Monoclinic Y3ScAl4O12 from first principles

Y3ScAl4O12 was derived from ScAlO3 (Pnma) by replacing 75% of the Sc by Y in an ordered pattern.

Method
We optimised the atoms and lattice with plane-wave HSE06 in our DFT code, keeping the symmetry. For comparison we relaxed it with r2SCAN (our DFT code) and the machine-learned potential SevenNet-0.

Computing times, on virtual CPUs of a shared AMD EPYC server
Method | k-points | One run
HSE06 (our DFT code) | 3×2×3 | 1.7 min on 1 CPU
r2SCAN (our DFT code) | 4×3×4 | 60 s on 1 CPU
rMS-RPBEl (VASP) | 4×3×4 | not given
r2SCAN+D3(BJ)-ATM (our DFT code) | 4×3×4 | 58 s on 2 CPUs
HSE06+BSE (VASP) | 4×3×4 | not given
SevenNet-0 | n/a | under 1 s on 1 CPU
One run is the wall time to compute the 20-atom cell from scratch, at fixed geometry with those k-points, plus any analysis of its bands, orbitals and charges, which differs between methods. Semilocal runs correct the energies, forces and stresses of HSE06 (our DFT code) for a coarse k-mesh, and a single run's time leaves them out. The time of a method with +BSE in its name includes its semilocal bands and screening, but not the run whose gap it borrows.

The HSE06 k-mesh is coarse, which can put its gap about 0.05 eV off.

Properties
Property | HSE06 | r2SCAN | SevenNet-0
Band gap (eV) | 6.60 | 5.18 | n/a
Formation energy (eV/atom) | −3.457 | −3.617 | −3.324
Volume per atom (Å³) | 9.93 | 9.98 | 10.28
Bulk modulus (GPa) | 215 | 215 | 194
Harmonic-mean hole mass (m_e) | n/a | 1.13 | n/a

In HSE06 the gap is indirect. Excitons were added by the Bethe-Salpeter equation (HSE06+BSE, in VASP), on PBEsol bands moved rigidly to the gap of HSE06. In tests, such excitons' binding energies lay up to 35% above those of published calculations. The ions are held still. In a polar crystal their screening weakens the real binding, at times severalfold if it is well under 1 eV. The equation's k-mesh and limited bands can put its refractive index 5% off, or 10% near the absorption edge. HSE06's gap is often 1 to 3 eV too narrow in a wide-gap crystal, and about 1 eV in a thin film, which puts the excitons too low by as much, and an index up to 15% too high. In HSE06+BSE, the lowest direct exciton's binding energy is 0.93 eV, the lowest bright exciton's energy is 5.83 eV and the mean refractive index at 589 nm is 2.03. The binding energy counts from the smallest direct gap, and that exciton is bright.

Stability
At 0 K, PBEsol in our DFT code finds no imaginary vibration at the zone centre. Its HSE06 energy of mixing from ScAlO3 and YAlO3 in the Pnma structure is +12 meV/atom.

Structure
The crystal is monoclinic, Pm (No. 6), with a = 5.106 Å, b = 7.327 Å, c = 5.310 Å, β = 90.3°. Its sites are O 1a (0.384, 0, 0.477), 1b (0.587, 1/2, 0.520), 1b (0.912, 1/2, 0.027), 1a (0.088, 0, 0.956), 2c (0.301, 0.294, 0.201), 2c (0.706, 0.201, 0.793), 2c (0.805, 0.192, 0.306), 2c (0.204, 0.298, 0.705); Al 2c (0.002, 0.247, 0.999), 2c (0.498, 0.246, 0.501); Y 1a (0.513, 0, 0.059), 1b (0.484, 1/2, 0.941), 1b (0.015, 1/2, 0.445); Sc 1a (0.984, 0, 0.566).